Relaxed structures: Ba2LaNbO6

In Ba2LaNbO6, one Nb atom in 4 was replaced by Cd or In. All runs used one cell of 40 atoms, in which the atoms and the lattice relaxed.

Ba2LaNbO6 (C2/m), relaxed in SG4 (VASP):
{"group": "C2/m", "cell": {"a": 10.428, "b": 6.039, "c": 6.126, "beta": 125.06}, "sites": [["Ba", "4i", 0.2475, 0, 0.7391], ["La", "2a", 0, 0, 0], ["Nb", "2d", 0, 0.5, 0.5], ["O", "4i", 0.2267, 0.5, 0.8033], ["O", "8j", 0.043, 0.2676, 0.3176]]}

Cd substituting for Nb in Ba2LaNbO6 (C2/m), 1 in 4, relaxed in r2SCAN (our DFT code) (doubtful: two programs disagree under PBEsol):
{"group": "C2/m", "cell": {"a": 12.362, "b": 12.212, "c": 10.547, "beta": 125.27}, "sites": [["Ba", "4i", 0.1157, 0, 0.2456], ["Ba", "4i", 0.1252, 0.5, 0.2514], ["Ba", "8j", 0.1206, 0.2482, 0.7476], ["Cd", "2c", 0, 0, 0.5], ["La", "4f", 0.25, 0.25, 0.5], ["La", "4i", 0.2471, 0.5, 0.9944], ["Nb", "2d", 0, 0.5, 0.5], ["Nb", "4g", 0, 0.2505, 0], ["O", "4i", 0.1454, 0, 0.739], ["O", "4i", 0.154, 0.5, 0.7262], ["O", "8j", 0.0889, 0.385, 0.4557], ["O", "8j", 0.091, 0.366, 0.958], ["O", "8j", 0.0942, 0.135, 0.9625], ["O", "8j", 0.1074, 0.1224, 0.4702], ["O", "8j", 0.1492, 0.2489, 0.2255]]}

Cd substituting for Nb in Ba2LaNbO6 (C2/m), 1 in 4, relaxed in PBEsol (our DFT code) (doubtful: two programs disagree under PBEsol):
{"group": "C2/m", "cell": {"a": 12.28, "b": 12.107, "c": 10.448, "beta": 125.18}, "sites": [["Ba", "4i", 0.1144, 0, 0.245], ["Ba", "4i", 0.125, 0.5, 0.2518], ["Ba", "8j", 0.1194, 0.2478, 0.7471], ["Cd", "2c", 0, 0, 0.5], ["La", "4f", 0.25, 0.25, 0.5], ["La", "4i", 0.2468, 0.5, 0.9941], ["Nb", "2d", 0, 0.5, 0.5], ["Nb", "4g", 0, 0.2507, 0], ["O", "4i", 0.1478, 0, 0.7408], ["O", "4i", 0.1568, 0.5, 0.7262], ["O", "8j", 0.0872, 0.3844, 0.452], ["O", "8j", 0.0887, 0.3666, 0.9536], ["O", "8j", 0.0928, 0.1345, 0.9594], ["O", "8j", 0.1066, 0.1227, 0.4678], ["O", "8j", 0.1522, 0.2488, 0.2258]]}

Cd substituting for Nb in Ba2LaNbO6 (C2/m), 1 in 4, relaxed in SG4 (VASP):
{"group": "C2/m", "cell": {"a": 12.278, "b": 12.112, "c": 10.454, "beta": 125.19}, "sites": [["Ba", "4i", 0.1143, 0, 0.2443], ["Ba", "4i", 0.1247, 0.5, 0.2517], ["Ba", "8j", 0.1197, 0.2481, 0.7476], ["Cd", "2c", 0, 0, 0.5], ["La", "4f", 0.25, 0.25, 0.5], ["La", "4i", 0.2466, 0.5, 0.9938], ["Nb", "2d", 0, 0.5, 0.5], ["Nb", "4g", 0, 0.2508, 0], ["O", "4i", 0.1494, 0, 0.7431], ["O", "4i", 0.1564, 0.5, 0.7261], ["O", "8j", 0.0875, 0.3845, 0.4526], ["O", "8j", 0.089, 0.3664, 0.954], ["O", "8j", 0.0934, 0.1345, 0.9605], ["O", "8j", 0.1069, 0.1234, 0.4669], ["O", "8j", 0.1517, 0.2491, 0.2258]]}

Cd substituting for Nb in Ba2LaNbO6 (C2/m), 1 in 4, relaxed in r2SCAN+rVV10 (our DFT code):
{"group": "C2/m", "cell": {"a": 12.329, "b": 12.157, "c": 10.506, "beta": 125.3}, "sites": [["Ba", "4i", 0.1157, 0, 0.246], ["Ba", "4i", 0.1256, 0.5, 0.2512], ["Ba", "8j", 0.1208, 0.248, 0.7475], ["Cd", "2c", 0, 0, 0.5], ["La", "4f", 0.25, 0.25, 0.5], ["La", "4i", 0.2469, 0.5, 0.9939], ["Nb", "2d", 0, 0.5, 0.5], ["Nb", "4g", 0, 0.2504, 0], ["O", "4i", 0.1452, 0, 0.739], ["O", "4i", 0.1549, 0.5, 0.7261], ["O", "8j", 0.0885, 0.3847, 0.4547], ["O", "8j", 0.0907, 0.3662, 0.9576], ["O", "8j", 0.094, 0.1348, 0.9617], ["O", "8j", 0.1072, 0.1221, 0.4706], ["O", "8j", 0.1499, 0.2486, 0.2259]]}

In substituting for Nb in Ba2LaNbO6 (C2/m), 1 in 4, spin-polarized, relaxed in r2SCAN (our DFT code):
{"group": "C2/m", "cell": {"a": 12.375, "b": 12.218, "c": 10.571, "beta": 125.14}, "sites": [["Ba", "4i", 0.1162, 0, 0.2453], ["Ba", "4i", 0.1238, 0.5, 0.2506], ["Ba", "8j", 0.1201, 0.2482, 0.7478], ["In", "2c", 0, 0, 0.5], ["La", "4f", 0.25, 0.25, 0.5], ["La", "4i", 0.2473, 0.5, 0.9948], ["Nb", "2d", 0, 0.5, 0.5], ["Nb", "4g", 0, 0.2508, 0], ["O", "4i", 0.1523, 0, 0.7414], ["O", "4i", 0.1526, 0.5, 0.7247], ["O", "8j", 0.0894, 0.3849, 0.4562], ["O", "8j", 0.0902, 0.3658, 0.9566], ["O", "8j", 0.0938, 0.1351, 0.9627], ["O", "8j", 0.1013, 0.1218, 0.4607], ["O", "8j", 0.1493, 0.2506, 0.2249]]}

In substituting for Nb in Ba2LaNbO6 (C2/m), 1 in 4, spin-polarized, relaxed in PBEsol (our DFT code) (doubtful):
{"group": "C2/m", "cell": {"a": 12.285, "b": 12.109, "c": 10.474, "beta": 125.06}, "sites": [["Ba", "4i", 0.1149, 0, 0.2441], ["Ba", "4i", 0.1238, 0.5, 0.251], ["Ba", "8j", 0.1192, 0.2482, 0.7477], ["In", "2c", 0, 0, 0.5], ["La", "4f", 0.25, 0.25, 0.5], ["La", "4i", 0.2469, 0.5, 0.9946], ["Nb", "2d", 0, 0.5, 0.5], ["Nb", "4g", 0, 0.251, 0], ["O", "4i", 0.1543, 0, 0.7433], ["O", "4i", 0.1555, 0.5, 0.7248], ["O", "8j", 0.0878, 0.3843, 0.4527], ["O", "8j", 0.088, 0.3663, 0.9523], ["O", "8j", 0.0926, 0.1346, 0.9597], ["O", "8j", 0.1018, 0.1222, 0.4603], ["O", "8j", 0.1522, 0.2502, 0.2254]]}

In substituting for Nb in Ba2LaNbO6 (C2/m), 1 in 4, spin-polarized, relaxed in r2SCAN+rVV10 (our DFT code):
{"group": "C2/m", "cell": {"a": 12.346, "b": 12.165, "c": 10.533, "beta": 125.19}, "sites": [["Ba", "4i", 0.1163, 0, 0.2452], ["Ba", "4i", 0.1243, 0.5, 0.2506], ["Ba", "8j", 0.1204, 0.2481, 0.7479], ["In", "2c", 0, 0, 0.5], ["La", "4f", 0.25, 0.25, 0.5], ["La", "4i", 0.2471, 0.5, 0.9944], ["Nb", "2d", 0, 0.5, 0.5], ["Nb", "4g", 0, 0.2508, 0], ["O", "4i", 0.1523, 0, 0.7415], ["O", "4i", 0.1535, 0.5, 0.7248], ["O", "8j", 0.089, 0.3846, 0.4554], ["O", "8j", 0.09, 0.366, 0.9561], ["O", "8j", 0.0938, 0.1349, 0.9622], ["O", "8j", 0.1013, 0.1217, 0.461], ["O", "8j", 0.1499, 0.2502, 0.2253]]}
